Magnetic moments of SrCoMn2O6 (C2/m)

The starting structure is that of BaMn3O6 (C2/m), with the Mn on one of its sites replaced by Co, and Ba replaced by Sr.

VASP relaxed the atoms and the lattice in PBE+U, with PBE PAW potentials (O, Mn_pv, Co, Sr_sv), a 520 eV cutoff, Gaussian smearing of 0.05 eV, U = 3.9 eV on Mn d, U = 3.32 eV on Co d and 6×4×6 k-points along the computed cell's own vectors. r2SCAN was run once at that geometry, with no U, from the same starting spins. The spins are collinear and spin–orbit coupling is left out, so no moment has an orbital part. An atom's moment is the part within a sphere round it, so the atoms' moments needn't add up to the cell's. In a test, such moments on V to Ni lay typically 0.2 to 0.4 μB from measured ordered moments. In a test, a search of spin orders like the one below ended with antiparallel spins for three in four known antiferromagnets, and with parallel ones for seven in eight ferromagnets.

Computing times, on virtual CPUs of a shared Intel Xeon server
Method | k-points | Work | Runs | Total CPU time
PBE+U (VASP) | 6×4×6 | 1 cell of 20 atoms, relaxed | 15 | 18 h
r2SCAN (VASP) | 6×4×6 | 1 cell of 20 atoms, fixed geometry | 1 | 2.1 h
A total includes any relaxation, mostly from another method's geometry, and further runs for band edges, spin states, other properties or references, whose cells and meshes can differ.

In a metal, r2SCAN tends to overstate moments. The PBE+U formation energy is against the pure elements, each relaxed by the same method but with no U on Mn or Co. It includes the fitted corrections of Wang et al. (2021) that the Materials Project uses: −0.687 eV for each O, −1.668 eV for each Mn and −1.638 eV for each Co. In a test on known compounds, such values lay typically 0.05 eV per atom from measured enthalpies, and over 0.18 in one case of ten. It doesn't show whether the crystal is stable against other compounds.

Property | Method and value
Net spin moment of the 20-atom cell | PBE+U gives 14.00 μB, r2SCAN gives 14.00 μB
Formation energy | PBE+U gives −2.026 eV/atom
Volume | PBE+U gives 11.10 Å³ per atom

In PBE+U the state given has parallel spins, and no gap or one of under 0.1 eV. Its spins started with sizes of 5 μB on Mn and 0.6 μB on Co. The crystal was first relaxed from a start with parallel spins, and two other patterns of signs were then tried at that geometry. The first state is the one given. The nearest other had antiparallel spins that don't cancel, with a net moment of 0.35 μB for this cell, and lay 57 meV per atom of Mn above it. An order that wasn't tried may lie lower. The same was done from high starting moments on Co, which ended 42 meV per atom higher, with up to 3.1 μB on Co. The relaxation kept the symmetry of the atoms and their starting spins. Any distortions of under 0.02 Å were then averaged out.

The crystal is monoclinic, C2/m (No. 12), with a = 20.464 Å, b = 3.907 Å, c = 5.594 Å, β = 96.9°. These and the sites are of the conventional cell, and the computed one has 20 atoms.

Element | Site | Position | Spin moment in PBE+U (μB) | Spin moment in r2SCAN (μB)
O | 2b | 0, 1/2, 0 | −0.10 | −0.01
O | 2d | 0, 1/2, 1/2 | −0.11 | −0.03
O | 4i | 0.3566, 0, 0.4218 | −0.03 | 0.03
O | 4i | 0.6424, 0, 0.0714 | −0.03 | 0.03
O | 4i | 0.0621, 0, 0.7807 | −0.09 | 0.02
O | 4i | 0.2249, 0, 0.3623 | −0.09 | −0.03
O | 4i | 0.7734, 0, 0.1325 | −0.07 | −0.04
Mn | 4i | 0.4333, 0, 0.2190 | 3.66 | 3.41
Mn | 4i | 0.2948, 0, 0.6497 | 3.56 | 3.32
Co | 4i | 0.2915, 0, 0.1433 | 0.05 | 0.09
Sr | 4i | 0.0636, 0, 0.2776 | 0.01 | 0.00